HfMnIrRh (F-43m)

The starting structure is a calculated one from the Alexandria database (agm001385015).

The geometry is from r2SCAN (our DFT code, 500 eV cutoff) under symmetry constraints. Values from the hybrid HSE06 (our DFT code), PBEsol (our DFT code) and the machine-learned potential PET-OMat-S follow a separate relaxation.

Computing times, on virtual CPUs of a shared AMD EPYC server
Method | k-points | One run
r2SCAN (our DFT code) | 10×10×10 | 72 s on 1 CPU
r2SCAN (VASP) | 10×10×10 | not given
PBEsol (our DFT code) | 10×10×10 | 46 s on 1 CPU
mBEEF (VASP) | 10×10×10 | not given
r2SCAN (our DFT code, second run) | 10×10×10 | 35 s on 1 CPU
HSE06 (our DFT code) | 8×8×8 | 39 s on 8 CPUs
PET-OMat-S | n/a | under 1 s on 1 CPU
PBEsol+DMFT (w2dynamics) | 16×16×16 | not given
One run is the wall time to compute the 4-atom cell from scratch, at fixed geometry with those k-points, plus any analysis of its bands, orbitals and charges, which differs between methods. DMFT's k-points and times are for primitive cells, which can have fewer atoms, and one run covers its bands and all the iterations of its loop.

The formation energy's elemental references include antiferromagnetic fcc Mn. HSE06 tends to make a metal's bands too wide and its moments too large, so a GGA is often nearer to measurement. The density of states is a broadened average over interpolated bands, and can be 20% or more from the value at the Fermi level itself. Bulk HfMnIrRh was computed with parallel spins. At its relaxed geometry under PBEsol, one antiparallel start ends within 15 meV per magnetic atom, so the true order is left open.

The crystal is cubic (F-43m). Its primitive cell in fractional coordinates:
a, b, c = 4.469, 4.469, 4.469 Å; α, β, γ = 60°, 60°, 60°
Mn 0.5 0.5 0.5
Rh 0.75 0.75 0.75
Hf 0 0 0
Ir 0.25 0.25 0.25

At 0 K, r2SCAN finds no imaginary vibration at the zone centre.

Formation energy (eV/atom): r2SCAN gives −0.838, HSE06 gives −0.971, PBEsol gives −0.549, PET-OMat-S gives −0.642
Spin moment per atom (μB): r2SCAN gives 1.25, HSE06 gives 1.26, PBEsol gives 1.20
Volume per atom (Å³): r2SCAN gives 15.78, HSE06 gives 15.87, PBEsol gives 15.35, PET-OMat-S gives 15.86
Bulk modulus (GPa): HSE06 gives 200, PBEsol gives 210, PET-OMat-S gives 179
Density of states at E_F (states/eV per atom): r2SCAN gives 0.30, HSE06 gives 0.19, PBEsol gives 0.33
Shear modulus (GPa): HSE06 gives 82, PBEsol gives 67, PET-OMat-S gives 56

It has no band gap in r2SCAN. It has none in HSE06 either. Dynamical mean-field theory (PBEsol+DMFT in w2dynamics; U = 6 eV and J = 0.76 eV on Mn d; U = 4.5 eV and J = 0.67 eV on Rh d) describes the paramagnet at 600 K. Such results depend on U and J. The paramagnet is a bad metal, in which d electrons of Mn scatter too strongly to form quasiparticles, so it has no mass enhancement. It has unscreened d moments of up to 4.0 μB.